Computed properties of Ni2Ti3O8 (C2/m)

This crystal was derived from Cu2Ti3O8 (C2/m) by replacing Cu by Ni.

Method
r2SCAN: meta-GGA DFT (VASP), gave the structure
HSE06: hybrid DFT (VASP), at the r2SCAN geometry
PBEsol: plane-wave DFT (VASP), relaxed for itself

Computing times, on virtual CPUs of a shared Intel Xeon server
Method | k-points | One run
r2SCAN (VASP) | 6×6×6 | not given
r2SCAN (GPAW) | 6×6×6 | 2.2 h on 8 CPUs
PBEsol (VASP) | 6×6×6 | not given
TASK (VASP) | 6×6×6 | not given
HSE06 (VASP) | 3×3×3 | not given
PBEsol+DMFT (w2dynamics) | 8×8×8 | not given
One run is the wall time to compute the 13-atom cell from scratch, at fixed geometry with those k-points, plus any analysis of its bands, orbitals and charges, which differs between methods. Semilocal runs correct the energies, forces and stresses of HSE06 (VASP) for a coarse k-mesh, and a single run's time leaves them out. DMFT's k-points and times are for primitive cells, which can have fewer atoms, and one run covers its bands and all the iterations of its loop.

The HSE06 k-mesh is coarse, which can put its gap about 0.1 eV off. The spins were started parallel, and another order may lie lower.

Properties
Property | r2SCAN | HSE06 | PBEsol
Band gap (eV) | 1.37 | 3.07 | 0.10
Formation energy (eV/atom) | −2.628 | n/a | −2.319
Spin moment per atom (μB) | 0.31 | 0.31 | 0.31
Volume per atom (Å³) | 10.58 | n/a | 10.27
Harmonic-mean hole mass (m_e) | 1.18 | n/a | n/a

In r2SCAN the valence edge is mainly O p and Ni d; the conduction edge is mainly Ni d and Ti d. Dynamical mean-field theory (PBEsol+DMFT in w2dynamics; U = 8.9 eV and J = 0.93 eV on Ni d; U = 4.6 eV and J = 0.57 eV on Ti d; a static U of 8 eV on O p) describes the paramagnet at 600 K. Such results depend on U and J, and a gap is typically 0.6 eV off. The paramagnet is an insulator, whose states are 64% Ti and Ni d just below the gap and 24% just above. It has a gap of about 3.1 eV and unscreened d moments of up to 1.9 μB.

Stability
At 0 K, the machine-learned potential SevenNet-l3i5 finds it unstable, with imaginary vibration at the zone centre (down to 50i cm⁻¹).

Structure
data_Ni2Ti3O8
_symmetry_space_group_name_H-M 'C2/m'
_symmetry_Int_Tables_number 12
_cell_length_a 9.338
_cell_length_b 5.893
_cell_length_c 5.011
_cell_angle_alpha 90
_cell_angle_beta 94.23
_cell_angle_gamma 90
loop_
_atom_site_label
_atom_site_fract_x
_atom_site_fract_y
_atom_site_fract_z
O1 0.1066 0 0.3401
O2 0.6063 0 0.3558
O3 0.3778 0.2694 0.1566
Ti1 0 0 0
Ti2 0 0.2612 0.5
Ni1 0.7142 0 0.0316

Ti has 6 O at 1.90 to 2.03 Å; Ni has 5 O at 1.97 to 2.11 Å.